Relaxed structures from a DFT study of Ta on B's site in BN (F-43m)

They can include metastable forms and reference structures, such as a clean host or a free molecule. Learned potentials proposed many of the starting structures, and made any amorphous part.

A periodic cell (B63N64Ta, net moment 2 μB), relaxed in DD-RSH-CAM:
128
Lattice="-7.2194 0 7.2194 0 7.2194 7.2194 -7.2194 7.2194 0" pbc="T T T"
B -1.806 3.61 1.806
B -3.609 5.413 1.806
N -2.707 2.705 2.705
N -4.513 4.511 2.705
N -6.322 6.321 2.71
N -8.117 8.116 2.709
B -3.61 3.609 3.61
B -9.03 5.409 3.622
B -5.415 5.413 3.613
B -1.806 5.413 3.608
B -7.22 7.218 3.614
B -3.611 7.221 3.61
B -9.025 9.023 3.613
B -5.409 9.029 3.624
B -7.217 10.828 3.61
N -4.514 2.705 4.511
N -6.317 4.511 4.512
N -2.708 4.511 4.511
N -8.123 6.315 4.513
N -4.514 6.315 4.512
N -9.926 8.121 4.512
N -6.316 8.122 4.513
N -8.124 9.924 4.512
B -9.031 3.624 5.408
B -5.415 3.61 5.415
B -10.815 5.407 5.409
B -7.219 5.414 5.416
B -3.613 5.413 5.415
B -9.024 7.219 5.416
B -5.416 7.217 5.416
B -10.828 9.023 5.415
B -7.221 9.022 5.416
B -3.625 9.03 5.408
B -9.026 10.825 5.415
B -5.409 10.814 5.409
N -6.323 2.708 6.321
N -8.123 4.513 6.315
N -4.514 4.512 6.314
N -9.925 6.315 6.315
N -6.318 6.316 6.316
N -2.712 6.321 6.32
N -11.729 8.115 6.32
N -8.122 8.12 6.316
N -4.516 8.122 6.314
N -9.926 9.924 6.314
N -6.317 9.923 6.314
N -8.118 11.726 6.32
Ta -7.21 0.014 7.209
B -7.22 3.611 7.22
B -9.024 5.414 7.221
B -5.416 5.414 7.219
B -10.827 7.219 7.22
B -7.22 7.218 7.22
B -3.614 7.218 7.22
B -9.024 9.023 7.219
B -5.416 9.022 7.221
B -10.829 10.829 7.223
B -7.22 10.824 7.22
B -3.611 10.828 7.216
B -12.58 9.076 7.257
B -9.074 12.583 7.254
N -8.118 2.708 8.115
N -9.926 4.512 8.121
N -6.317 4.513 8.121
N -11.729 6.32 8.115
N -8.122 6.316 8.12
N -4.515 6.315 8.121
N -9.925 8.122 8.121
N -6.318 8.12 8.12
N -2.711 8.116 8.115
N -8.123 9.923 8.121
N -4.514 9.924 8.121
N -11.695 9.962 8.124
N -9.962 11.696 8.123
N -6.322 11.726 8.115
N -13.338 8.318 8.322
N -8.313 13.344 8.312
B -5.409 3.623 9.031
B -7.221 5.414 9.024
B -3.623 5.409 9.03
B -9.024 7.217 9.024
B -5.416 7.219 9.024
B -10.815 9.03 9.031
B -7.219 9.022 9.024
B -3.613 9.023 9.025
B -9.03 10.816 9.03
B -5.415 10.825 9.025
B -12.581 7.253 9.081
B -14.403 9.076 9.082
B -7.255 12.581 9.076
B -9.075 14.402 9.075
N -8.123 4.512 9.924
N -9.926 6.315 9.923
N -6.317 6.315 9.922
N -8.123 8.122 9.922
N -4.514 8.121 9.924
N -9.927 9.927 9.925
N -6.317 9.924 9.925
N -11.731 11.731 9.925
N -11.695 8.124 9.962
N -13.534 9.963 9.962
N -8.125 11.695 9.96
N -9.962 13.533 9.96
B -5.409 5.407 10.815
B -7.22 7.218 10.827
B -9.032 9.03 10.814
B -5.415 9.023 10.828
B -10.829 10.829 10.829
B -7.223 10.829 10.828
B -10.829 14.434 10.829
N -8.118 6.32 11.727
N -9.964 8.125 11.693
N -6.323 8.115 11.727
N -11.732 9.926 11.73
N -8.126 9.962 11.693
N -13.533 11.694 11.693
N -9.927 11.731 11.729
N -11.696 13.532 11.694
B -9.082 7.255 12.58
B -7.26 9.078 12.579
B -14.403 12.576 12.581
B -12.581 14.398 12.581
N -8.324 8.319 13.336
N -13.341 13.335 13.339
N -9.964 9.963 13.532
N -11.696 11.694 13.532
B -9.083 9.078 14.4
B -12.581 12.575 14.401

A periodic cell (B63N64Ta, charge -1, net moment 3 μB), relaxed in DD-RSH-CAM:
128
Lattice="-7.2194 0 7.2194 0 7.2194 7.2194 -7.2194 7.2194 0" pbc="T T T"
N -2.705 2.704 2.708
N -4.511 4.51 2.709
N -6.319 6.317 2.718
N -8.115 8.113 2.718
B -5.414 1.802 3.615
B -3.608 3.607 3.613
B -9.027 5.408 3.62
B -5.417 5.416 3.616
B -1.804 5.414 3.616
B -7.216 7.215 3.617
B -9.02 9.018 3.616
B -5.412 9.025 3.618
B -7.212 10.823 3.61
N -4.511 2.704 4.515
N -6.315 4.511 4.513
N -2.705 4.51 4.516
N -8.122 6.314 4.516
N -4.511 6.315 4.514
N -9.924 8.119 4.514
N -6.315 8.12 4.516
N -8.12 9.923 4.513
B -5.416 3.61 5.417
B -7.219 5.413 5.415
B -3.608 5.415 5.417
B -9.023 7.216 5.416
B -5.414 7.217 5.415
B -10.824 9.019 5.418
B -7.217 9.022 5.416
B -3.628 9.036 5.408
B -9.02 10.822 5.418
B -5.406 10.817 5.411
N -6.325 2.712 6.319
N -8.124 4.515 6.315
N -4.512 4.512 6.316
N -9.922 6.313 6.316
N -6.317 6.315 6.318
N -2.707 6.326 6.32
N -11.72 8.112 6.322
N -8.12 8.119 6.319
N -4.516 8.122 6.315
N -9.924 9.923 6.318
N -6.314 9.921 6.316
N -8.113 11.718 6.322
B -7.222 3.611 7.224
B -9.025 5.412 7.223
B -5.413 5.413 7.222
B -10.823 7.213 7.226
B -7.219 7.217 7.222
B -3.611 7.221 7.225
B -9.024 9.022 7.224
B -5.413 9.023 7.223
B -10.829 10.826 7.228
B -7.213 10.822 7.227
B -12.593 9.055 7.261
B -9.058 12.584 7.266
N -8.122 2.717 8.117
N -9.925 4.512 8.124
N -6.316 4.514 8.123
N -11.719 6.316 8.12
N -8.12 6.316 8.122
N -4.514 6.315 8.123
N -9.922 8.12 8.124
N -6.317 8.119 8.122
N -2.714 8.12 8.117
N -8.121 9.921 8.124
N -4.512 9.923 8.124
N -11.699 9.956 8.122
N -9.96 11.696 8.123
N -6.316 11.715 8.121
N -13.353 8.293 8.301
N -8.296 13.339 8.31
B -9.022 3.612 9.025
B -10.825 5.416 9.025
B -7.22 5.413 9.027
B -9.025 7.216 9.027
B -5.413 7.219 9.027
B -10.822 9.027 9.029
B -7.217 9.023 9.027
B -3.612 9.02 9.025
B -12.63 10.834 9.029
B -9.029 10.819 9.031
B -5.416 10.822 9.025
B -10.837 12.627 9.03
B -12.607 7.241 9.051
B -14.405 9.049 9.058
B -7.241 12.6 9.055
B -9.051 14.401 9.062
N -8.122 4.513 9.929
N -9.924 6.314 9.928
N -6.316 6.315 9.926
N -8.123 8.121 9.925
N -4.513 8.12 9.928
N -9.93 9.927 9.923
N -6.316 9.922 9.928
N -11.731 11.729 9.924
N -11.704 8.12 9.953
N -13.536 9.954 9.956
N -8.121 11.7 9.957
N -9.957 13.532 9.957
B -10.839 7.225 10.823
B -7.218 7.218 10.834
B -9.035 9.035 10.812
B -10.831 10.829 10.83
B -7.225 10.836 10.824
B -12.627 12.625 10.82
B -10.825 14.43 10.83
N -8.118 6.323 11.735
N -9.975 8.128 11.681
N -6.323 8.117 11.733
N -11.734 9.926 11.727
N -8.127 9.973 11.68
N -13.532 11.693 11.693
N -9.928 11.732 11.728
N -11.695 13.53 11.694
B -9.096 7.265 12.567
B -7.259 9.097 12.57
B -9.036 10.845 12.626
B -14.389 12.575 12.597
B -10.819 12.624 12.631
B -12.579 14.391 12.599
N -8.372 8.38 13.291
N -13.326 13.321 13.349
N -9.976 9.974 13.535
N -11.696 11.695 13.537
Ta -7.278 7.265 14.341
B -9.081 9.084 14.414
B -10.835 10.834 14.435
B -12.598 12.595 14.42

A periodic cell (B63N64Ta, charge -2), relaxed in DD-RSH-CAM:
128
Lattice="-7.2194 0 7.2194 0 7.2194 7.2194 -7.2194 7.2194 0" pbc="T T T"
B -1.806 3.601 1.797
B -3.617 5.412 1.798
N -2.71 2.697 2.695
N -4.522 4.508 2.695
N -6.322 6.328 2.708
N -8.113 8.117 2.709
B -3.619 3.6 3.601
B -5.43 5.406 3.607
B -1.807 5.412 3.605
B -7.224 7.216 3.612
B -9.032 9.01 3.608
N -4.519 2.7 4.499
N -6.324 4.511 4.503
N -2.716 4.503 4.499
N -8.124 6.316 4.509
N -4.52 6.309 4.505
N -9.928 8.116 4.504
N -6.316 8.123 4.513
N -8.129 9.92 4.506
B -3.608 1.796 5.405
B -5.424 3.61 5.402
B -1.815 3.597 5.41
B -7.224 5.404 5.408
B -3.623 5.406 5.409
B -9.033 7.216 5.409
B -5.417 7.214 5.411
B -1.87 7.235 5.379
B -7.224 9.022 5.411
B -7.204 12.564 5.379
B -5.645 0.127 5.585
B -7.042 1.529 5.633
N -6.276 2.73 6.341
N -8.12 4.509 6.308
N -4.516 4.511 6.306
N -9.929 6.318 6.31
N -6.32 6.314 6.311
N -2.739 6.3 6.301
N -8.125 8.119 6.312
N -4.521 8.118 6.308
N -11.707 8.154 6.342
N -9.929 9.924 6.307
N -6.321 9.919 6.307
N -8.14 11.701 6.302
B -7.211 3.606 7.205
B -3.597 3.625 7.221
B -9.027 5.409 7.207
B -5.416 5.41 7.216
B -10.829 7.227 7.208
B -7.223 7.216 7.216
B -3.621 7.209 7.21
B -9.029 9.024 7.217
B -5.42 9.02 7.215
B -1.871 9.025 7.176
B -7.232 10.817 7.211
B -9.065 12.595 7.228
B -5.414 12.558 7.177
Ta -14.225 7.415 7.296
B -12.523 9.136 7.263
N -8.105 2.694 8.111
N -9.929 4.508 8.115
N -6.316 4.513 8.121
N -11.743 6.332 8.113
N -8.125 6.314 8.114
N -4.52 6.311 8.114
N -9.925 8.124 8.123
N -6.323 8.117 8.112
N -2.735 8.11 8.108
N -8.13 9.92 8.114
N -4.519 9.919 8.114
N -11.666 9.992 8.144
N -9.953 11.709 8.11
N -6.331 11.702 8.109
N -8.294 13.37 8.199
N -13.245 8.409 8.433
B -7.217 5.414 9.023
B -9.025 7.223 9.024
B -5.419 7.214 9.023
B -1.833 7.175 8.998
B -10.799 9.045 9.043
B -7.227 9.022 9.024
B -3.622 9.006 9.015
B -9.03 10.832 9.025
B -5.435 10.816 9.017
B -12.616 10.861 9.043
B -10.83 12.632 9.026
B -7.268 12.608 8.995
B -12.554 7.254 9.125
B -14.404 9.099 9.121
N -8.126 4.508 9.919
N -9.929 6.312 9.92
N -6.319 6.31 9.914
N -8.13 8.121 9.914
N -4.516 8.114 9.911
N -9.928 9.934 9.917
N -6.327 9.924 9.912
N -11.727 11.736 9.921
N -8.122 11.726 9.926
N -9.939 13.54 9.93
N -11.67 8.126 9.99
N -13.533 9.986 9.988
B -10.814 7.225 10.844
B -7.221 7.221 10.815
B -5.431 9.011 10.808
B -9.011 9.059 10.839
B -14.433 10.842 10.841
B -10.82 10.84 10.828
B -7.262 10.815 10.834
B -12.607 12.649 10.838
B -9.033 12.629 10.821
B -10.844 14.405 10.834
B -12.617 9.04 10.859
N -6.319 8.114 11.645
N -8.129 6.31 11.721
N -9.955 8.121 11.701
N -11.727 9.931 11.735
N -8.181 9.999 11.656
N -13.538 11.701 11.698
N -9.929 11.738 11.724
N -11.675 13.497 11.673
B -10.83 9.028 12.629
B -12.629 10.826 12.628
B -9.016 10.82 12.59
B -10.837 12.643 12.596
N -8.366 8.236 13.38
N -13.413 13.275 13.375
N -9.958 9.954 13.531
N -11.7 11.697 13.532
B -10.83 10.824 14.42

A periodic cell (B63N64Ta, charge -2, net moment 2 μB), relaxed in DD-RSH-CAM:
128
Lattice="-7.2194 0 7.2194 0 7.2194 7.2194 -7.2194 7.2194 0" pbc="T T T"
B -1.808 3.599 1.801
B -7.205 9.086 1.901
N -2.712 2.695 2.701
N -4.518 4.506 2.7
N -6.316 6.32 2.715
N -8.118 8.121 2.733
B -3.615 3.599 3.605
B -5.42 5.413 3.611
B -1.807 5.41 3.605
B -7.223 7.215 3.616
B -3.604 7.22 3.617
B -9.025 9.013 3.62
B -7.216 10.837 3.624
N -4.517 2.695 4.507
N -6.319 4.504 4.51
N -2.714 4.503 4.506
N -8.124 6.31 4.513
N -4.516 6.309 4.51
N -9.929 8.116 4.512
N -6.315 8.12 4.516
N -8.126 9.922 4.513
B -5.418 3.597 5.414
B -7.222 5.406 5.412
B -3.616 5.412 5.415
B -9.028 7.214 5.411
B -5.415 7.214 5.412
B -10.826 9.013 5.414
B -7.221 9.021 5.413
B -3.621 9.028 5.407
B -9.024 10.82 5.416
N -6.321 2.699 6.321
N -8.124 4.506 6.314
N -4.516 4.507 6.311
N -9.924 6.311 6.315
N -6.32 6.311 6.314
N -2.721 6.312 6.309
N -11.714 8.117 6.32
N -8.123 8.117 6.315
N -4.52 8.118 6.309
N -9.925 9.922 6.312
N -6.318 9.92 6.311
N -8.126 11.71 6.31
B -7.224 3.598 7.222
B -9.027 5.406 7.219
B -5.413 5.407 7.219
B -10.826 7.212 7.221
B -7.223 7.213 7.218
B -3.62 7.211 7.215
B -9.026 9.023 7.22
B -5.417 9.02 7.216
B -1.855 9.024 7.181
B -12.532 9.097 7.245
B -10.815 10.84 7.223
B -7.224 10.822 7.215
B -9.042 12.601 7.239
B -5.423 12.604 7.188
Ta -7.107 0.231 7.319
N -8.118 2.702 8.119
N -9.931 4.503 8.118
N -6.317 4.507 8.121
N -11.722 6.32 8.12
N -8.124 6.31 8.118
N -4.52 6.309 8.118
N -9.923 8.12 8.123
N -6.322 8.115 8.117
N -2.737 8.111 8.106
N -8.126 9.92 8.119
N -4.519 9.92 8.116
N -11.669 9.983 8.125
N -9.952 11.708 8.118
N -6.324 11.708 8.112
N -8.276 13.345 8.239
N -13.237 8.419 8.418
B -10.83 5.411 9.018
B -7.223 5.405 9.025
B -9.029 7.213 9.024
B -5.416 7.212 9.023
B -10.811 9.035 9.039
B -7.224 9.021 9.023
B -3.621 9.008 9.015
B -12.62 10.843 9.04
B -9.027 10.828 9.026
B -5.425 10.82 9.015
B -10.832 12.633 9.029
B -7.25 12.605 9.019
B -9.018 14.411 8.999
B -12.57 7.236 9.09
N -8.127 4.506 9.921
N -9.928 6.309 9.921
N -6.32 6.309 9.919
N -8.128 8.118 9.918
N -4.518 8.115 9.921
N -9.923 9.932 9.926
N -6.321 9.921 9.92
N -11.728 11.736 9.928
N -8.123 11.707 9.948
N -9.951 13.536 9.946
N -11.677 8.122 9.981
N -13.535 9.981 9.986
B -7.227 7.208 10.822
B -12.621 9.035 10.849
B -9.033 9.029 10.819
B -5.422 9.011 10.821
B -10.829 10.832 10.832
B -7.231 10.832 10.821
B -12.631 12.629 10.827
B -9.029 12.632 10.828
B -10.829 14.425 10.827
N -8.13 6.309 11.714
N -9.963 8.118 11.693
N -6.33 8.11 11.707
N -11.731 9.93 11.735
N -8.129 9.963 11.689
N -13.54 11.704 11.702
N -9.929 11.733 11.728
N -11.709 13.533 11.705
B -9.065 7.236 12.591
B -7.271 9.037 12.571
B -12.633 10.827 12.631
B -9.035 10.834 12.626
B -14.421 12.596 12.611
B -10.83 12.628 12.63
B -12.643 14.393 12.62
N -8.343 8.295 13.308
N -13.415 13.341 13.371
N -9.966 9.959 13.53
N -11.708 11.706 13.533
B -10.838 10.829 14.428

A periodic cell (B63N64Ta, charge -1, net moment 1 μB), relaxed in DD-RSH-CAM:
128
Lattice="-7.2194 0 7.2194 0 7.2194 7.2194 -7.2194 7.2194 0" pbc="T T T"
B -1.807 3.595 1.807
B -3.612 5.408 1.806
B -7.187 9.058 1.895
N -2.709 2.694 2.706
N -4.515 4.504 2.706
N -6.316 6.319 2.712
N -8.113 8.114 2.731
B -3.611 3.598 3.61
B -5.417 5.409 3.612
B -1.807 5.408 3.61
B -7.22 7.214 3.617
B -3.61 7.22 3.611
B -9.022 9.011 3.62
B -5.406 9.034 3.631
B -7.214 10.835 3.622
N -4.514 2.693 4.511
N -6.317 4.503 4.513
N -2.71 4.503 4.511
N -8.121 6.31 4.516
N -4.515 6.309 4.512
N -9.925 8.115 4.513
N -6.314 8.119 4.517
N -8.123 9.921 4.515
B -5.414 3.593 5.414
B -7.22 5.407 5.415
B -3.614 5.408 5.416
B -9.025 7.213 5.416
B -5.415 7.214 5.415
B -10.82 9.012 5.416
B -7.219 9.02 5.416
B -3.63 9.033 5.407
B -9.023 10.819 5.418
B -5.413 10.826 5.413
B -7.194 12.578 5.399
N -6.328 2.679 6.326
N -8.123 4.504 6.316
N -4.516 4.503 6.313
N -9.923 6.31 6.318
N -6.319 6.31 6.316
N -2.716 6.316 6.313
N -11.709 8.113 6.327
N -8.121 8.116 6.317
N -4.519 8.119 6.311
N -9.923 9.921 6.316
N -6.317 9.921 6.314
N -8.123 11.709 6.314
Ta -7.175 0.255 7.192
B -7.222 3.592 7.223
B -9.025 5.407 7.221
B -5.415 5.406 7.22
B -10.824 7.213 7.223
B -7.22 7.213 7.22
B -3.618 7.212 7.219
B -9.024 9.021 7.221
B -5.417 9.02 7.219
B -1.893 9.054 7.183
B -10.815 10.838 7.226
B -7.221 10.822 7.219
B -3.621 10.835 7.212
B -9.033 12.596 7.245
B -5.402 12.578 7.192
B -12.539 9.069 7.271
N -8.116 2.685 8.115
N -9.927 4.505 8.122
N -6.318 4.504 8.121
N -11.733 6.318 8.123
N -8.123 6.31 8.12
N -4.519 6.31 8.118
N -9.921 8.118 8.125
N -6.32 8.116 8.118
N -2.733 8.113 8.109
N -8.123 9.92 8.121
N -4.517 9.921 8.12
N -11.676 9.975 8.129
N -9.948 11.712 8.119
N -6.318 11.71 8.119
N -8.239 13.359 8.232
N -13.279 8.361 8.39
B -7.222 5.406 9.025
B -9.026 7.213 9.025
B -5.416 7.213 9.024
B -10.808 9.033 9.036
B -7.222 9.02 9.023
B -3.62 9.01 9.022
B -12.622 10.845 9.039
B -9.025 10.83 9.024
B -5.42 10.819 9.021
B -10.829 12.635 9.028
B -7.248 12.597 9.031
B -9.007 14.409 9.005
B -12.573 7.247 9.098
N -8.125 4.505 9.924
N -9.928 6.309 9.924
N -6.32 6.309 9.92
N -8.128 8.118 9.919
N -4.516 8.115 9.922
N -9.924 9.934 9.923
N -6.319 9.921 9.921
N -11.728 11.737 9.927
N -8.121 11.712 9.944
N -9.945 13.537 9.943
N -11.684 8.125 9.972
N -13.532 9.975 9.978
B -7.224 7.211 10.824
B -9.036 9.033 10.809
B -5.417 9.011 10.82
B -10.829 10.836 10.83
B -7.227 10.838 10.815
B -12.629 12.632 10.826
B -9.028 12.635 10.828
B -10.826 14.428 10.826
N -8.127 6.316 11.728
N -9.972 8.125 11.684
N -6.331 8.113 11.707
N -11.733 9.933 11.732
N -8.13 9.974 11.677
N -13.537 11.707 11.703
N -9.929 11.737 11.726
N -11.707 13.536 11.705
B -7.275 9.064 12.543
B -9.096 7.245 12.575
B -9.038 10.845 12.623
B -10.826 12.632 12.629
B -12.637 14.393 12.635
N -8.387 8.35 13.284
N -13.401 13.326 13.395
N -9.978 9.973 13.531
N -11.706 11.707 13.536
